Relaxed structures: GaAl3P2Sb2

In GaAl3P2Sb2, every P atom was replaced by N or As. Each began in the structure of GaAl3P2Sb2, and the atoms and the lattice relaxed within its symmetry.

GaAl3P2Sb2 (P-4m2), relaxed in SCAN+rVV10 (VASP):
{"group": "P-4m2", "cell": {"a": 4.104, "c": 11.526}, "sites": [["Al", "1c", 0.5, 0.5, 0.5], ["Al", "2e", 0, 0, 0.2783], ["Ga", "1b", 0.5, 0.5, 0], ["P", "2g", 0, 0.5, 0.3899], ["Sb", "2g", 0, 0.5, 0.8626]]}

GaAl3N2Sb2 (P-4m2), relaxed in PBEsol (VASP):
{"group": "P-4m2", "cell": {"a": 3.163, "c": 14.332}, "sites": [["Al", "1c", 0.5, 0.5, 0.5], ["Al", "2e", 0, 0, 0.3512], ["Ga", "1b", 0.5, 0.5, 0], ["N", "2g", 0, 0.5, 0.4256], ["Sb", "2g", 0, 0.5, 0.8037]]}

GaAl3N2Sb2 (P-4m2), relaxed in SCAN+rVV10 (VASP):
{"group": "P-4m2", "cell": {"a": 3.159, "c": 14.328}, "sites": [["Al", "1c", 0.5, 0.5, 0.5], ["Al", "2e", 0, 0, 0.3521], ["Ga", "1b", 0.5, 0.5, 0], ["N", "2g", 0, 0.5, 0.4261], ["Sb", "2g", 0, 0.5, 0.8025]]}

GaAl3As2Sb2 (P-4m2), relaxed in SCAN+rVV10 (VASP):
{"group": "P-4m2", "cell": {"a": 4.181, "c": 11.734}, "sites": [["Al", "1c", 0.5, 0.5, 0.5], ["Al", "2e", 0, 0, 0.2689], ["As", "2g", 0, 0.5, 0.3848], ["Ga", "1b", 0.5, 0.5, 0], ["Sb", "2g", 0, 0.5, 0.8669]]}

GaAl3As2Sb2 (P-4m2), held on the lattice of GaAl3P2Sb2, relaxed in r2SCAN (our DFT code):
{"group": "P-4m2", "cell": {"a": 4.12, "c": 11.555}, "sites": [["Al", "1c", 0.5, 0.5, 0.5], ["Al", "2e", 0, 0, 0.2694], ["As", "2g", 0, 0.5, 0.385], ["Ga", "1b", 0.5, 0.5, 0], ["Sb", "2g", 0, 0.5, 0.8665]]}

GaAl3As2Sb2 (P-4m2), held on the lattice of GaAl3P2Sb2, relaxed in PBEsol (VASP):
{"group": "P-4m2", "cell": {"a": 4.117, "c": 11.507}, "sites": [["Al", "1c", 0.5, 0.5, 0.5], ["Al", "2e", 0, 0, 0.2695], ["As", "2g", 0, 0.5, 0.3851], ["Ga", "1b", 0.5, 0.5, 0], ["Sb", "2g", 0, 0.5, 0.8668]]}

GaAl3As2Sb2 (P-4m2), held on the lattice of GaAl3P2Sb2, relaxed in SCAN+rVV10 (VASP):
{"group": "P-4m2", "cell": {"a": 4.106, "c": 11.512}, "sites": [["Al", "1c", 0.5, 0.5, 0.5], ["Al", "2e", 0, 0, 0.2694], ["As", "2g", 0, 0.5, 0.385], ["Ga", "1b", 0.5, 0.5, 0], ["Sb", "2g", 0, 0.5, 0.8669]]}
